Relaxed structures: Rh4Co5Ni

A uniaxial stress strained Rh4Co5Ni along [11-20]. Positive strain is tensile. The atoms and the rest of the lattice relaxed, so that the only stress is the imposed one.

Rh4Co5Ni (P-6m2), +1% uniaxial strain along [11-20], spin-polarized, relaxed in PBEsol (VASP):
{"group": "Amm2", "cell": {"a": 20.415, "b": 2.613, "c": 4.466}, "sites": [["Co", "2b", 0.5, 0, 0.3319], ["Co", "4c", 0.0941, 0, 0.3317], ["Co", "4c", 0.4064, 0, 0.6684], ["Ni", "2a", 0, 0, 0.6673], ["Rh", "4c", 0.195, 0, 0.667], ["Rh", "4c", 0.3053, 0, 0.3332]]}

Rh4Co5Ni (P-6m2), +2% uniaxial strain along [11-20], spin-polarized, relaxed in PBEsol (VASP):
{"group": "Amm2", "cell": {"a": 20.368, "b": 2.639, "c": 4.451}, "sites": [["Co", "2b", 0.5, 0, 0.3303], ["Co", "4c", 0.0941, 0, 0.3302], ["Co", "4c", 0.4064, 0, 0.6701], ["Ni", "2a", 0, 0, 0.6682], ["Rh", "4c", 0.195, 0, 0.6675], ["Rh", "4c", 0.3053, 0, 0.3331]]}

Rh4Co5Ni (P-6m2), +3% uniaxial strain along [11-20], spin-polarized, relaxed in PBEsol (VASP):
{"group": "Amm2", "cell": {"a": 20.319, "b": 2.665, "c": 4.436}, "sites": [["Co", "2b", 0.5, 0, 0.3283], ["Co", "4c", 0.094, 0, 0.3288], ["Co", "4c", 0.4064, 0, 0.6717], ["Ni", "2a", 0, 0, 0.6692], ["Rh", "4c", 0.1949, 0, 0.668], ["Rh", "4c", 0.3053, 0, 0.3328]]}

Rh4Co5Ni (P-6m2), +3% uniaxial strain along [11-20], other dimensions held, spin-polarized, relaxed in PBEsol (VASP):
{"group": "Amm2", "cell": {"a": 20.461, "b": 2.665, "c": 4.481}, "sites": [["Co", "2b", 0.5, 0, 0.3301], ["Co", "4c", 0.0942, 0, 0.3299], ["Co", "4c", 0.4063, 0, 0.6704], ["Ni", "2a", 0, 0, 0.6682], ["Rh", "4c", 0.195, 0, 0.6674], ["Rh", "4c", 0.3052, 0, 0.3331]]}
